Relaxed structures from a DFT study of Sn on Hf's site in HfO2 (Pca21)

They can include metastable forms and reference structures, such as a clean host or a free molecule. Learned potentials proposed many of the starting structures, and made any amorphous part.

A periodic cell (Hf31O64Sn, charge +2), relaxed in DD-RSH-CAM:
96
Lattice="10.4923 0 0 5.2462 -10.0601 0 5.2462 0 -10.1175" pbc="T T T"
Hf 15.957 -9.008 -10.055
Hf 18.515 -6.207 -10.076
Hf 10.622 -3.83 -10.069
Hf 15.932 -3.821 -10.094
Hf 8.031 -1.153 -10.071
Hf 13.261 -1.218 -10.08
Sn 10.499 -8.933 -10.017
Hf 13.247 -5.948 -9.926
O 14.5 -9.858 -8.828
O 19.734 -9.883 -8.803
O 17.163 -5.195 -8.836
O 11.881 -5.097 -8.752
O 9.278 -4.854 -8.827
O 14.545 -4.791 -8.814
O 6.617 -0.175 -8.827
O 11.888 -0.175 -8.821
O 11.3 -7.772 -8.526
O 16.445 -7.862 -8.337
O 8.603 -7.23 -8.333
O 13.837 -7.14 -8.273
O 5.963 -2.844 -8.302
O 11.186 -2.8 -8.285
O 8.571 -2.162 -8.312
O 13.817 -2.144 -8.268
Hf 12.944 -8.855 -7.577
Hf 10.319 -6.187 -7.56
Hf 18.172 -8.864 -7.532
Hf 15.577 -6.2 -7.532
Hf 7.692 -3.835 -7.546
Hf 12.928 -3.774 -7.478
Hf 5.084 -1.185 -7.533
Hf 10.293 -1.161 -7.524
O 9.062 -9.875 -6.301
O 14.297 -9.85 -6.29
O 6.446 -5.185 -6.294
O 11.675 -5.175 -6.276
O 9.069 -4.838 -6.306
O 14.311 -4.838 -6.291
O 11.676 -0.153 -6.288
O 6.442 -0.14 -6.305
O 7.129 -7.86 -5.781
O 12.355 -7.826 -5.849
O 9.755 -7.217 -5.847
O 15.019 -7.195 -5.758
O 7.138 -2.822 -5.764
O 4.517 -2.184 -5.766
O 9.75 -2.157 -5.765
O 12.369 -2.82 -5.741
Hf 8.025 -6.191 -5.053
Hf 10.656 -8.853 -5.046
Hf 15.89 -8.865 -5.008
Hf 13.274 -6.192 -5.04
Hf 5.409 -3.851 -5.016
Hf 10.637 -3.819 -5.025
Hf 8.024 -1.154 -5.016
Hf 13.283 -1.166 -5.037
O 9.285 -9.883 -3.796
O 6.664 -5.209 -3.756
O 11.889 -5.197 -3.768
O 9.27 -4.825 -3.782
O 14.516 -4.843 -3.769
O 6.651 -0.156 -3.769
O 11.904 -0.206 -3.761
O 14.535 -9.869 -3.749
O 8.667 -7.223 -3.356
O 11.223 -7.842 -3.276
O 13.847 -7.222 -3.263
O 3.346 -2.183 -3.255
O 6.042 -7.855 -3.22
O 5.973 -2.865 -3.221
O 11.19 -2.842 -3.219
O 8.589 -2.161 -3.211
Hf 7.795 -8.913 -2.634
Hf 10.341 -6.14 -2.594
Hf 12.933 -8.871 -2.504
Hf 5.076 -6.204 -2.52
Hf 7.698 -3.848 -2.498
Hf 12.944 -3.839 -2.506
Hf 5.074 -1.197 -2.509
Hf 10.317 -1.15 -2.48
O 9.093 -9.946 -1.28
O 6.447 -9.932 -1.224
O 14.261 -9.896 -1.222
O 6.446 -5.256 -1.186
O 11.669 -5.212 -1.237
O 3.81 -4.882 -1.236
O 9.101 -4.861 -1.235
O 6.463 -0.227 -1.234
O 8.11 -7.709 -0.844
O 9.514 -7.381 -0.782
O 1.884 -2.781 -0.752
O 12.272 -7.835 -0.742
O 4.56 -7.266 -0.746
O 7.169 -2.909 -0.679
O 4.523 -2.188 -0.71
O 9.792 -2.134 -0.682

A periodic cell (Hf31O64Sn), relaxed in DD-RSH-CAM:
96
Lattice="10.4923 0 0 5.2462 -10.0601 0 5.2462 0 -10.1175" pbc="T T T"
Sn 10.699 -8.856 -10.051
Hf 15.903 -8.885 -10.102
Hf 13.284 -6.201 -10.096
Hf 18.526 -6.226 -10.088
Hf 10.661 -3.857 -10.102
Hf 15.907 -3.856 -10.105
Hf 8.036 -1.183 -10.098
O 19.812 -9.858 -8.893
O 14.54 -9.887 -8.846
O 11.911 -5.203 -8.842
O 17.156 -5.21 -8.843
O 9.287 -4.848 -8.842
O 14.533 -4.847 -8.842
O 6.669 -0.164 -8.843
O 11.923 -0.172 -8.847
O 11.213 -7.872 -8.29
O 16.454 -7.878 -8.316
O 8.583 -7.199 -8.298
O 13.836 -7.208 -8.312
O 5.965 -2.849 -8.316
O 11.213 -2.847 -8.319
O 8.584 -2.176 -8.31
O 13.834 -2.155 -8.309
Hf 12.964 -8.879 -7.561
Hf 18.196 -8.873 -7.577
Hf 10.322 -6.195 -7.563
Hf 15.573 -6.203 -7.57
Hf 7.701 -3.855 -7.571
Hf 12.95 -3.842 -7.571
Hf 5.088 -1.176 -7.58
Hf 10.331 -1.179 -7.573
O 9.079 -9.884 -6.337
O 14.328 -9.886 -6.319
O 6.452 -5.208 -6.313
O 11.7 -5.201 -6.313
O 9.074 -4.852 -6.311
O 14.32 -4.85 -6.314
O 6.458 -0.18 -6.317
O 11.703 -0.177 -6.317
O 7.158 -7.884 -5.785
O 12.406 -7.882 -5.778
O 9.781 -7.206 -5.775
O 15.025 -7.213 -5.788
O 7.154 -2.854 -5.784
O 12.401 -2.847 -5.784
O 4.535 -2.177 -5.787
O 9.78 -2.181 -5.788
Hf 10.664 -8.885 -5.046
Hf 15.909 -8.885 -5.046
Hf 8.038 -6.211 -5.039
Hf 13.29 -6.206 -5.038
Hf 5.414 -3.854 -5.041
Hf 10.662 -3.85 -5.035
Hf 8.04 -1.182 -5.045
Hf 13.288 -1.177 -5.049
O 9.284 -9.885 -3.795
O 14.535 -9.888 -3.801
O 6.664 -5.212 -3.784
O 11.915 -5.209 -3.785
O 9.29 -4.86 -3.785
O 14.539 -4.861 -3.781
O 6.663 -0.182 -3.788
O 11.912 -0.186 -3.78
O 5.962 -7.883 -3.265
O 11.201 -7.883 -3.257
O 13.832 -7.217 -3.253
O 5.96 -2.854 -3.255
O 3.336 -2.188 -3.261
O 8.584 -2.19 -3.265
O 8.577 -7.213 -3.247
O 11.207 -2.856 -3.247
Hf 7.687 -8.885 -2.513
Hf 12.947 -8.891 -2.515
Hf 5.083 -6.223 -2.512
Hf 10.322 -6.212 -2.512
Hf 7.7 -3.856 -2.515
Hf 12.947 -3.859 -2.51
Hf 5.072 -1.182 -2.52
Hf 10.312 -1.173 -2.509
O 9.056 -9.895 -1.261
O 14.274 -9.926 -1.292
O 6.447 -5.212 -1.255
O 11.695 -5.213 -1.255
O 3.827 -4.887 -1.252
O 9.071 -4.858 -1.255
O 6.425 -0.179 -1.258
O 1.168 -0.152 -1.237
O 7.148 -7.879 -0.715
O 12.392 -7.885 -0.727
O 4.53 -7.252 -0.71
O 9.768 -7.216 -0.726
O 1.908 -2.852 -0.727
O 7.149 -2.855 -0.731
O 4.522 -2.192 -0.732
O 9.773 -2.194 -0.727
Hf 8.034 -1.179 -0.001

A periodic cell (Hf31O64Sn, charge -1, net moment 1 μB), relaxed in DD-RSH-CAM:
96
Lattice="10.4923 0 0 5.2462 -10.0601 0 5.2462 0 -10.1175" pbc="T T T"
Hf 15.904 -8.889 -10.106
Hf 13.3 -6.198 -10.104
Hf 18.53 -6.2 -10.106
Hf 10.654 -3.856 -10.111
Hf 15.915 -3.863 -10.096
Hf 8.027 -1.165 -10.116
Hf 13.276 -1.185 -10.105
Sn 10.672 -8.786 -10.024
O 11.885 -0.194 -8.856
O 14.53 -9.885 -8.849
O 19.715 -9.914 -8.812
O 11.905 -5.218 -8.849
O 17.153 -5.217 -8.833
O 14.536 -4.862 -8.841
O 9.278 -4.843 -8.845
O 6.689 -0.211 -8.798
O 16.461 -7.891 -8.304
O 8.595 -7.21 -8.307
O 13.842 -7.219 -8.313
O 5.958 -2.867 -8.296
O 11.213 -2.863 -8.313
O 8.592 -2.189 -8.302
O 13.84 -2.209 -8.306
O 11.235 -7.869 -8.198
Hf 12.961 -8.898 -7.557
Hf 18.196 -8.902 -7.589
Hf 10.313 -6.188 -7.556
Hf 15.578 -6.214 -7.572
Hf 7.702 -3.854 -7.573
Hf 12.95 -3.863 -7.571
Hf 5.083 -1.173 -7.579
Hf 10.324 -1.184 -7.59
O 9.087 -9.876 -6.302
O 14.339 -9.895 -6.319
O 6.452 -5.213 -6.31
O 11.702 -5.212 -6.305
O 9.073 -4.854 -6.309
O 14.324 -4.86 -6.316
O 6.457 -0.185 -6.297
O 11.712 -0.189 -6.336
O 7.168 -7.889 -5.783
O 9.791 -7.2 -5.762
O 15.032 -7.212 -5.782
O 7.159 -2.858 -5.779
O 12.408 -2.861 -5.774
O 4.538 -2.18 -5.78
O 9.79 -2.184 -5.789
O 12.429 -7.909 -5.731
Hf 15.92 -8.895 -5.053
Hf 10.665 -8.89 -5.039
Hf 8.042 -6.219 -5.034
Hf 13.294 -6.214 -5.031
Hf 5.419 -3.856 -5.044
Hf 10.663 -3.85 -5.03
Hf 8.049 -1.184 -5.041
Hf 13.29 -1.176 -5.046
O 9.29 -9.893 -3.783
O 14.543 -9.884 -3.807
O 6.675 -5.203 -3.789
O 11.917 -5.212 -3.781
O 9.295 -4.864 -3.785
O 14.539 -4.857 -3.791
O 6.666 -0.194 -3.781
O 11.909 -0.168 -3.825
O 5.964 -7.88 -3.258
O 8.592 -7.217 -3.251
O 5.959 -2.856 -3.252
O 3.336 -2.18 -3.252
O 8.596 -2.207 -3.284
O 11.199 -7.893 -3.241
O 13.832 -7.211 -3.24
O 11.206 -2.858 -3.241
Hf 7.695 -8.907 -2.506
Hf 12.946 -8.906 -2.517
Hf 5.084 -6.207 -2.515
Hf 10.329 -6.215 -2.514
Hf 7.706 -3.855 -2.518
Hf 12.947 -3.848 -2.506
Hf 5.082 -1.175 -2.509
Hf 10.327 -1.165 -2.489
O 14.214 -10.015 -1.344
O 9.104 -9.859 -1.253
O 6.461 -5.197 -1.264
O 11.708 -5.222 -1.257
O 9.082 -4.851 -1.261
O 3.834 -4.811 -1.262
O 1.324 -0.296 -1.323
O 6.42 -0.174 -1.255
O 7.21 -7.858 -0.745
O 12.425 -7.9 -0.712
O 9.812 -7.186 -0.709
O 4.528 -7.094 -0.717
O 1.927 -2.895 -0.685
O 7.148 -2.856 -0.734
O 4.533 -2.17 -0.719
O 9.788 -2.202 -0.711

A periodic cell (Hf31O64Sn, charge -2), relaxed in DD-RSH-CAM:
96
Lattice="10.4923 0 0 5.2462 -10.0601 0 5.2462 0 -10.1175" pbc="T T T"
Hf 15.898 -8.88 -10.108
Sn 10.609 -8.752 -10.053
Hf 13.309 -6.194 -10.114
Hf 15.918 -3.861 -10.086
Hf 13.261 -1.196 -10.085
O 11.897 -5.231 -8.857
O 9.266 -4.841 -8.85
O 11.845 -0.208 -8.863
O 14.523 -9.882 -8.849
O 17.147 -5.226 -8.828
O 14.539 -4.874 -8.841
O 19.62 -9.991 -8.739
O 6.724 -0.286 -8.736
O 16.463 -7.897 -8.295
O 8.606 -7.225 -8.327
O 13.848 -7.233 -8.325
O 5.949 -2.886 -8.278
O 11.214 -2.874 -8.312
O 13.849 -2.274 -8.315
O 8.608 -2.212 -8.297
O 11.259 -7.861 -8.069
Hf 12.945 -8.911 -7.552
Hf 18.192 -8.918 -7.595
Hf 10.306 -6.196 -7.555
Hf 15.572 -6.221 -7.577
Hf 7.696 -3.857 -7.578
Hf 12.943 -3.885 -7.572
Hf 5.079 -1.173 -7.579
Hf 10.315 -1.189 -7.601
O 9.091 -9.861 -6.271
O 14.345 -9.9 -6.319
O 6.449 -5.218 -6.31
O 11.698 -5.223 -6.299
O 9.069 -4.851 -6.308
O 14.324 -4.865 -6.32
O 6.451 -0.193 -6.27
O 11.717 -0.195 -6.349
O 7.17 -7.887 -5.786
O 15.035 -7.209 -5.783
O 7.163 -2.857 -5.78
O 12.412 -2.867 -5.769
O 4.537 -2.181 -5.779
O 9.794 -2.187 -5.788
O 12.456 -7.935 -5.671
O 9.796 -7.187 -5.748
Hf 15.924 -8.898 -5.059
Hf 5.422 -3.853 -5.053
Hf 10.666 -8.884 -5.037
Hf 8.046 -6.223 -5.034
Hf 13.294 -6.218 -5.028
Hf 10.662 -3.85 -5.031
Hf 8.052 -1.181 -5.038
Hf 13.291 -1.173 -5.045
O 11.902 -0.155 -3.855
O 9.295 -9.894 -3.773
O 14.545 -9.874 -3.81
O 6.684 -5.189 -3.8
O 11.915 -5.211 -3.78
O 9.296 -4.858 -3.787
O 14.535 -4.847 -3.805
O 6.666 -0.198 -3.77
O 5.96 -7.867 -3.27
O 8.61 -7.219 -3.273
O 5.954 -2.849 -3.258
O 3.332 -2.174 -3.253
O 8.6 -2.215 -3.301
O 11.193 -7.896 -3.225
O 13.828 -7.2 -3.238
O 11.194 -2.853 -3.243
Hf 7.697 -8.908 -2.508
Hf 12.939 -8.902 -2.519
Hf 5.083 -6.186 -2.528
Hf 10.329 -6.209 -2.518
Hf 7.704 -3.85 -2.523
Hf 12.937 -3.832 -2.508
Hf 5.081 -1.166 -2.5
Hf 10.325 -1.161 -2.479
O 1.415 -0.392 -1.398
O 8.898 -0.032 -1.385
O 6.465 -5.174 -1.279
O 11.715 -5.22 -1.262
O 9.087 -4.839 -1.267
O 3.835 -4.719 -1.279
O 6.4 -0.159 -1.252
O 9.121 -9.826 -1.246
O 7.284 -7.801 -0.824
O 4.513 -6.952 -0.754
O 12.452 -7.907 -0.702
O 9.855 -7.153 -0.699
O 1.93 -2.913 -0.658
O 7.14 -2.853 -0.742
O 9.798 -2.204 -0.702
O 4.544 -2.145 -0.705
Hf 13.286 -6.174 -0.009
Hf 5.399 -3.859 -0.004
Hf 2.778 -1.156 -0.001

A periodic cell (Hf31O64Sn, charge +1, net moment 1 μB), relaxed in DD-RSH-CAM:
96
Lattice="10.4923 0 0 5.2462 -10.0601 0 5.2462 0 -10.1175" pbc="T T T"
Hf 15.913 -8.893 -10.096
Hf 13.288 -6.21 -10.089
Hf 18.446 -6.149 -10.052
Hf 10.665 -3.862 -10.102
Hf 15.883 -3.838 -10.096
Hf 8.071 -1.203 -10.103
Sn 10.764 -8.986 -10.012
O 19.821 -9.886 -8.877
O 9.285 -4.856 -8.856
O 14.568 -9.891 -8.849
O 11.907 -5.213 -8.845
O 17.139 -5.187 -8.826
O 14.525 -4.854 -8.844
O 6.702 -0.193 -8.824
O 11.941 -0.163 -8.845
O 11.207 -7.876 -8.307
O 16.47 -7.855 -8.339
O 8.583 -7.188 -8.307
O 13.835 -7.216 -8.311
O 5.958 -2.848 -8.304
O 11.213 -2.848 -8.328
O 8.599 -2.18 -8.31
O 13.835 -2.17 -8.319
Hf 18.201 -8.863 -7.571
Hf 10.319 -6.2 -7.556
Hf 15.564 -6.201 -7.562
Hf 7.703 -3.835 -7.557
Hf 12.943 -3.845 -7.574
Hf 5.081 -1.188 -7.555
Hf 10.344 -1.18 -7.564
Hf 12.974 -8.88 -7.547
O 9.073 -9.88 -6.33
O 14.331 -9.881 -6.318
O 6.45 -5.2 -6.312
O 11.699 -5.203 -6.308
O 9.074 -4.847 -6.316
O 14.315 -4.848 -6.32
O 6.456 -0.174 -6.311
O 11.702 -0.171 -6.312
O 7.149 -7.871 -5.796
O 12.401 -7.877 -5.782
O 9.773 -7.208 -5.778
O 15.016 -7.203 -5.781
O 7.147 -2.841 -5.788
O 12.394 -2.84 -5.791
O 4.523 -2.171 -5.781
O 9.775 -2.18 -5.783
Hf 5.413 -3.838 -5.057
Hf 10.658 -8.886 -5.04
Hf 15.909 -8.878 -5.049
Hf 8.041 -6.206 -5.047
Hf 13.271 -6.196 -5.045
Hf 10.661 -3.849 -5.035
Hf 8.039 -1.17 -5.047
Hf 13.275 -1.169 -5.043
O 9.277 -9.879 -3.795
O 14.525 -9.879 -3.801
O 6.65 -5.209 -3.79
O 11.911 -5.208 -3.772
O 9.28 -4.851 -3.786
O 14.528 -4.833 -3.807
O 6.654 -0.187 -3.792
O 11.901 -0.174 -3.776
O 5.97 -7.869 -3.274
O 11.21 -7.875 -3.254
O 5.956 -2.855 -3.257
O 3.332 -2.181 -3.253
O 8.582 -2.182 -3.261
O 8.575 -7.21 -3.249
O 13.854 -7.207 -3.243
O 11.209 -2.853 -3.246
Hf 5.1 -6.161 -2.616
Hf 7.696 -8.886 -2.516
Hf 12.948 -8.892 -2.536
Hf 10.31 -6.208 -2.515
Hf 12.939 -3.851 -2.501
Hf 7.7 -3.845 -2.517
Hf 5.073 -1.172 -2.526
Hf 10.314 -1.171 -2.524
O 9.07 -9.892 -1.259
O 14.313 -9.887 -1.282
O 6.412 -5.249 -1.251
O 3.819 -4.941 -1.266
O 9.047 -4.862 -1.254
O 6.448 -0.167 -1.258
O 11.664 -5.204 -1.238
O 1.207 -0.202 -1.243
O 7.102 -7.881 -0.711
O 12.479 -7.859 -0.734
O 4.524 -7.339 -0.725
O 9.774 -7.231 -0.73
O 1.92 -2.874 -0.705
O 7.154 -2.863 -0.733
O 4.53 -2.206 -0.746
O 9.772 -2.181 -0.739
Hf 8.039 -1.176 0.001
